Crystal record: Ag2CuAlSn (Fmm2)

This crystal was modelled from Ag2CuIn2 (Fmmm; itself made from Ag by substitution) by replacing In by Sn, then replacing 50% of the Sn by Al in an ordered pattern.

rVV10: plane-wave DFT, gave the structure
r2SCAN+D3(BJ): meta-GGA DFT, relaxed for itself

Computing times, on virtual CPUs of a shared AMD EPYC server
Method | k-points | One run
rVV10 | 10×10×10 | 3.4 min on 4 CPUs
r2SCAN+D3(BJ) | 10×10×10 | 2 min on 4 CPUs
One run is the wall time to compute the 15-atom cell from scratch, at fixed geometry with those k-points, plus any analysis of its bands, orbitals and charges, which differs between methods.

A machine-learned potential finds that this structure, once disturbed, distorts and gains at least 49 meV per atom. The density of states is a broadened average over interpolated bands, and can be 20% or more from the value at the Fermi level itself. The geometry comes from the rVV10 functional, which tends to make lattice constants too large, by up to about 3%.

The crystal is orthorhombic (Fmm2). Its primitive cell in POSCAR format:
Ag2CuAlSn
1.0
0 -4.1649 0
6.325 2.0824 0
0 -2.0824 10.9025
Cu Ag Al Sn
3 6 3 3
Direct
0.4977 0.9982 0.0029
0.8328 0.6684 0.0029
0.1648 0.3333 0.0037
0.0781 0.9951 0.8389
0.4163 0.6716 0.8389
0.7428 0.3333 0.8478
0.5831 0.3333 0.1671
0.9168 0.9986 0.165
0.2515 0.668 0.165
0.3165 0.9826 0.3496
0.6672 0.6841 0.3496
0.326 0.3333 0.6812
0.9805 0.3333 0.3724
0.7095 0.0264 0.6075
0.0164 0.6403 0.6075

In rVV10 it is unstable against its elements.

Method | Formation energy (eV/atom) | Volume per atom (Å³) | Density of states within 0.4 eV of E_F (states/eV per atom)
rVV10 | 0.125 | 19.15 | 0.39
r2SCAN+D3(BJ) | 0.180 | 17.66 | 0.34

It has no band gap in rVV10.